Monoclinic Ta2WTe6 from first principles

The starting structure is a calculated one, made by putting other elements into a structure from the Materials Project or the Crystallography Open Database and relaxing it with the learned potential PET-OMat.

r2SCAN+D3(BJ): meta-GGA DFT (VASP), gave the structure
rev-vdW-DF2: plane-wave DFT (VASP), relaxed for itself
SG4: plane-wave DFT (VASP), at the r2SCAN+D3(BJ) geometry

Computing times, on virtual CPUs of a shared Intel Xeon server
Method | k-points | One run
r2SCAN+D3(BJ) (VASP) | 8×8×8 | not given
r2SCAN+D3(BJ) (GPAW) | 8×8×8 | 17 min on 8 CPUs
rev-vdW-DF2 (VASP) | 8×8×8 | not given
SG4 (VASP) | 8×8×8 | not given
One run is the wall time to compute the 9-atom cell from scratch, at fixed geometry with those k-points, plus any analysis of its bands, orbitals and charges, which differs between methods.

A machine-learned potential finds that this structure, once disturbed, distorts and gains at least 9 meV per atom. SG4 is a GGA for solids, built on the semiclassical atom's expansion to fourth order. The density of states is a broadened average over interpolated bands, and can be 20% or more from the value at the Fermi level itself.

Property | r2SCAN+D3(BJ) | rev-vdW-DF2 | SG4
Formation energy (eV/atom) | −0.291 | −0.229 | n/a
Volume per atom (Å³) | 26.36 | 26.16 | n/a
Density of states within 0.4 eV of E_F (states/eV per atom) | 0.30 | 0.35 | 0.35

It has no band gap in r2SCAN+D3(BJ), and the states at the Fermi level are mainly Te p, W d and Ta d.

The crystal is monoclinic (C2/m). Its primitive cell in POSCAR format:
Ta2WTe6
1.0
0 -3.6575 0
-7.4502 1.8287 -0.2247
-3.4576 1.8287 -8.8104
Te Ta W
6 2 1
Direct
0.9963 0.2961 0.6965
0.0037 0.7039 0.3035
0.7075 0.7939 0.621
0.2925 0.2061 0.379
0.6444 0.2747 0.0141
0.3556 0.7253 0.9859
0.6348 0.9829 0.2868
0.3652 0.0171 0.7132
0 0 0